In2NaLiSe2 (P4/mmm)

In2NaLiSe2 was modelled from InCuO (Cmme; itself made from Cu2O by substitution) by replacing Cu by Li, then making a 1 + 1 superlattice of Li and Na (001) planes (on the ordered crystal's own axes), then replacing O by Se.

Method
VASP relaxed the cell in PBE, with PBE PAW potentials (Li_sv, Na_pv, Se, In_d), a 520 eV cutoff, Gaussian smearing of 0.1 eV. A copy was also relaxed with the machine-learned potential SevenNet-0.

Computing times, on virtual CPUs of a shared server
Method | k-points | One run
PBE (VASP) | 11×11×4 | 4.1 min on 1 CPU
r2SCAN (VASP) | 11×11×4 | 6.1 min on 2 CPUs
SevenNet-0 | n/a | under 1 s on 1 CPU
One run is the wall time to compute the 6-atom cell from scratch, at fixed geometry with those k-points, plus any analysis of its bands, orbitals and charges, which differs between methods.

A machine-learned potential finds that this structure, once disturbed, distorts and gains at least 144 meV per atom. The density of states is a broadened average over interpolated bands, and can be 20% or more from the value at the Fermi level itself.

Properties
Formation energy (eV/atom): PBE gives −0.466, SevenNet-0 gives −0.468
Volume per atom (Å³): PBE gives 29.08, SevenNet-0 gives 28.93
Density of states at E_F (states/eV per atom): PBE gives 0.34

It has no band gap in PBE, and the states at the Fermi level are mainly In p and Se p.

Stability
At 0 K, SevenNet-0 finds it unstable, with imaginary vibration at the zone centre (down to 102i cm⁻¹).

Structure
The crystal is tetragonal (P4/mmm). Its primitive cell in POSCAR format:
In2NaLiSe2
1.0
3.9688 0 0
0 3.9688 0
0 0 11.0781
Se Na Li In
2 1 1 2
Direct
0 0.5 0.25
0 0.5 0.75
0.5 0 0.25
0.5 0 0.75
0 0.5 0.9995
0 0.5 0.5005